Relaxed structures: WMoS2Te2

The amount of As in WMoS2Te2 was varied, by putting it in place of one S atom (site 4 of 4) in cells of 24 and 12 atoms. In each cell the atoms and the lattice relaxed.

WMoS2Te2 (Pm), relaxed in PBE+D3(BJ) (GPAW):
{"group": "Pm", "cell": {"a": 6.137, "b": 3.253, "c": 12.993, "beta": 100.67}, "sites": [["Mo", "1a", 0.6941, 0, 0.5134], ["Mo", "1b", 0.319, 0.5, 0.5234], ["S", "1a", 0.4734, 0, 0.6489], ["S", "1a", 0.8698, 0, 0.8482], ["S", "1b", 0.5305, 0.5, 0.3873], ["S", "1b", 0.9658, 0.5, 0.6064], ["Te", "1a", 0.0189, 0, 0.3876], ["Te", "1a", 0.611, 0, 0.106], ["Te", "1b", 0.1407, 0.5, 0.1515], ["Te", "1b", 0.3788, 0.5, 0.8598], ["W", "1a", 0.1818, 0, 0.9918], ["W", "1b", 0.8163, 0.5, 0.9757]]}

As substituting for S (site 4 of 4) in WMoS2Te2 (Pm), 12.5% As, relaxed in PBE+D3(BJ) (GPAW):
24
Lattice="0 6.5255 0 6.1834 -3.2628 -0.4151 -4.6342 0 -12.3143" pbc="T T T"
Te -1.049 0.003 -11.205
Te -1.049 3.259 -11.205
Te 2.147 -1.631 -10.826
Te 2.149 1.631 -10.827
Te 1.072 0.012 -7.765
Te 1.072 3.25 -7.765
S -1.934 1.631 -7.666
S -1.888 4.894 -7.684
Mo 2.744 -1.631 -6.23
Mo 2.793 1.631 -6.223
Mo -1.17 0.006 -6.104
Mo -1.17 3.256 -6.104
S 0.416 4.894 -4.996
As 0.499 1.631 -4.936
S 3.482 -0.002 -4.668
S 3.482 3.265 -4.668
Te 2.542 -1.631 -1.933
S -0.582 0.007 -1.885
Te 2.533 1.631 -1.935
S -0.582 3.256 -1.885
W 5.063 -1.631 -0.635
W 5.067 1.631 -0.643
W 1.111 0 -0.167
W 1.111 3.262 -0.167

As substituting for S (site 4 of 4) in WMoS2Te2 (Pm), 25% As, relaxed in PBE+D3(BJ) (GPAW):
12
Lattice="0 -3.2607 0 -6.2607 0 0.4041 1.5628 0 -12.5566" pbc="T T T"
Te -1.1 0 -11.031
Te -4.143 -1.63 -10.233
S -1.909 -1.63 -7.662
Te -5.156 0 -7.196
Mo -1.209 0 -6.082
Mo -3.406 -1.63 -5.779
As 0.521 -1.63 -4.859
S -2.724 0 -4.217
S -0.595 0 -1.863
Te -3.711 -1.63 -1.492
W -1.154 -1.63 -0.206
W -5.164 0 0.261
